Relaxed structures: MgI2

A second layer was laid on a sheet of MgI2, in different stackings. The atoms and the in-plane lattice relaxed, and the threefold axis kept the layers from sliding.

A sheet of MgI2, relaxed in PBE+D3(BJ) (VASP):
3
Lattice="2.0638 3.5746 0 -4.1276 0 0 0 0 16.3524" pbc="T T F"
I -2.064 1.192 6.495
Mg 0 0 8.176
I 0 2.383 9.858

A sheet of MgI2, two layers, parallel, I over I, relaxed in PBE+D3(BJ) (VASP):
6
Lattice="2.0605 3.5689 0 -4.121 0 0 0 0 23.3918" pbc="T T F"
I -2.061 1.19 6.255
Mg 0 0 7.937
I 0 2.379 9.619
I 0 2.379 13.773
Mg -2.061 1.19 15.454
I 0 0 17.137

A sheet of MgI2, two layers, parallel, I over Mg, relaxed in PBE+D3(BJ) (VASP):
6
Lattice="2.0621 3.5717 0 -4.1243 0 0 0 0 22.6918" pbc="T T F"
I -2.062 1.191 6.23
Mg 0 0 7.911
I 0 2.381 9.589
I 0 0 13.103
Mg 0 2.381 14.781
I -2.062 1.191 16.462

A sheet of MgI2, two layers, parallel, I over a deeper I, relaxed in PBE+D3(BJ) (VASP):
6
Lattice="2.062 3.5715 0 -4.124 0 0 0 0 22.6918" pbc="T T F"
I -2.062 1.191 6.241
Mg 0 0 7.923
I 0 2.381 9.6
I -2.062 1.191 13.092
Mg 0 0 14.769
I 0 2.381 16.45

A sheet of MgI2, two layers, turned 180°, I over I, relaxed in PBE+D3(BJ) (VASP):
6
Lattice="2.0606 3.5691 0 -4.1212 0 0 0 0 23.3918" pbc="T T F"
I -2.061 1.19 6.255
Mg 0 0 7.937
I 0 2.379 9.619
I 0 2.379 13.773
Mg 0 0 15.455
I -2.061 1.19 17.137
